Relaxed structures: Hf2PSe

Films of Hf2PSe with (11-20) faces were cut to different thicknesses. Each has the bulk's composition, and bare surfaces. Indices refer to the conventional cell of the ordered crystal (R3m). The in-plane lattice was held at the bulk's, and all atoms relaxed.

The (11-20) surface of Hf2PSe (R3m), 3.6 Å film, relaxed in r2SCAN (VASP):
8
Lattice="6.8643 -0.0202 0 -1.9142 6.01 0 0 0 14.8008" pbc="T T F"
Se 4.866 0.736 5.931
P -0.355 5.399 6.377
Hf 5.589 3.124 6.996
Hf 2.754 1.455 7.411
Hf 1.797 4.46 7.39
Hf 6.547 0.119 7.805
P 0.603 2.394 8.423
Se 3.909 3.741 8.87

The (11-20) surface of Hf2PSe (R3m), 3.6 Å film, relaxed in PBEsol (VASP):
8
Lattice="6.8437 -0.0019 0 -1.8927 5.9423 0 0 0 14.8008" pbc="T T F"
Se 4.85 0.702 5.973
P -0.347 5.371 6.352
Hf 5.603 3.094 6.962
Hf 2.738 1.47 7.419
Hf 1.792 4.441 7.382
Hf 6.549 0.123 7.839
P 0.6 2.4 8.449
Se 3.904 3.673 8.828

The (11-20) surface of Hf2PSe (R3m), 5.4 Å film, relaxed in r2SCAN (VASP):
12
Lattice="6.8643 -0.0202 0 -1.9142 6.01 0 0 0 16.6017" pbc="T T F"
Se 4.952 0.568 6.246
P -0.359 5.358 6.302
Hf 5.803 3.031 6.819
Hf 2.55 1.53 6.865
Hf -0.023 0.107 8.301
P 0.774 2.478 8.301
Se 3.744 3.613 8.301
Hf 1.315 4.989 8.301
Hf 2.55 1.53 9.737
Hf 5.803 3.031 9.783
P -0.359 5.358 10.299
Se 4.952 0.568 10.355

The (11-20) surface of Hf2PSe (R3m), 5.4 Å film, relaxed in PBEsol (VASP):
12
Lattice="6.8437 -0.0019 0 -1.8927 5.9423 0 0 0 16.6017" pbc="T T F"
Se 4.923 0.522 6.31
P -0.338 5.31 6.299
Hf 5.784 3.003 6.807
Hf 2.539 1.557 6.862
Hf -0.006 0.098 8.301
P 0.769 2.482 8.301
Se 3.749 3.567 8.301
Hf 1.363 4.978 8.301
Hf 2.539 1.557 9.74
Hf 5.784 3.003 9.795
Se 4.923 0.522 10.292
P -0.338 5.31 10.303

The (11-20) surface of Hf2PSe (R3m), 7.2 Å film, relaxed in r2SCAN (VASP):
16
Lattice="6.8643 -0.0202 0 -1.9142 6.01 0 0 0 18.4025" pbc="T T F"
P -0.346 5.357 6.217
Se 4.911 0.585 6.253
Hf 5.868 3.026 6.808
Hf 2.479 1.555 6.934
Hf 6.834 -0.009 8.186
Hf 1.395 4.972 8.195
Se 3.867 3.484 8.35
P 0.703 2.459 8.414
P -0.254 5.464 9.989
Se 4.824 0.479 10.053
Hf 2.352 1.967 10.207
Hf 5.877 2.996 10.217
Hf 1.522 4.56 11.468
Hf 6.825 0.021 11.595
Se 3.954 3.59 12.149
P 0.611 2.352 12.185

The (11-20) surface of Hf2PSe (R3m), 7.2 Å film, relaxed in PBEsol (VASP):
16
Lattice="6.8437 -0.0019 0 -1.8927 5.9423 0 0 0 18.4025" pbc="T T F"
P -0.329 5.309 6.228
Se 4.881 0.558 6.303
Hf 5.846 3.001 6.832
Hf 2.481 1.575 6.939
Hf 6.81 0.016 8.191
Hf 1.429 4.915 8.179
P 0.719 2.443 8.432
Se 3.852 3.456 8.376
Se 4.799 0.485 10.027
P -0.227 5.414 9.971
Hf 2.375 1.943 10.224
Hf 5.864 2.987 10.212
Hf 1.535 4.546 11.464
Hf 6.792 0.03 11.571
Se 3.935 3.529 12.099
P 0.617 2.338 12.175
